Relaxed structures: Co2PdNi6

In Co2PdNi6, every Pd atom was replaced by Mn or Fe. Each began in the structure of Co2PdNi6, and the atoms and the lattice relaxed within its symmetry.

Co2MnNi6 (C2/m), spin-polarized, relaxed in PBEsol:
{"group": "C2/m", "cell": {"a": 7.814, "b": 3.472, "c": 7.413, "beta": 108.58}, "sites": [["Co", "4i", 0.1722, 0.5, 0.2288], ["Mn", "2a", 0, 0, 0], ["Ni", "4i", 0.0003, 0, 0.3317], ["Ni", "4i", 0.1659, 0.5, 0.888], ["Ni", "4i", 0.1663, 0.5, 0.5544]]}

Co2MnNi6 (C2/m), spin-polarized, relaxed in HSE06:
{"group": "C2/m", "cell": {"a": 7.955, "b": 3.733, "c": 7.499, "beta": 109.36}, "sites": [["Co", "4i", 0.1861, 0.5, 0.2313], ["Mn", "2a", 0, 0, 0], ["Ni", "4i", 0.0142, 0, 0.3429], ["Ni", "4i", 0.1596, 0.5, 0.8843], ["Ni", "4i", 0.1608, 0.5, 0.5613]]}

Co2FeNi6 (C2/m), spin-polarized, relaxed in PBEsol:
{"group": "C2/m", "cell": {"a": 7.813, "b": 3.456, "c": 7.39, "beta": 109.04}, "sites": [["Co", "4i", 0.1676, 0.5, 0.2248], ["Fe", "2a", 0, 0, 0], ["Ni", "4i", 0.0012, 0, 0.6693], ["Ni", "4i", 0.1668, 0.5, 0.5541], ["Ni", "4i", 0.1669, 0.5, 0.8896]]}

Co2FeNi6 (C2/m), spin-polarized, relaxed in HSE06:
{"group": "C2/m", "cell": {"a": 7.969, "b": 3.628, "c": 7.468, "beta": 109.71}, "sites": [["Co", "4i", 0.1767, 0.5, 0.2247], ["Fe", "2a", 0, 0, 0], ["Ni", "4i", 0.0088, 0, 0.3368], ["Ni", "4i", 0.1613, 0.5, 0.8873], ["Ni", "4i", 0.1647, 0.5, 0.5596]]}
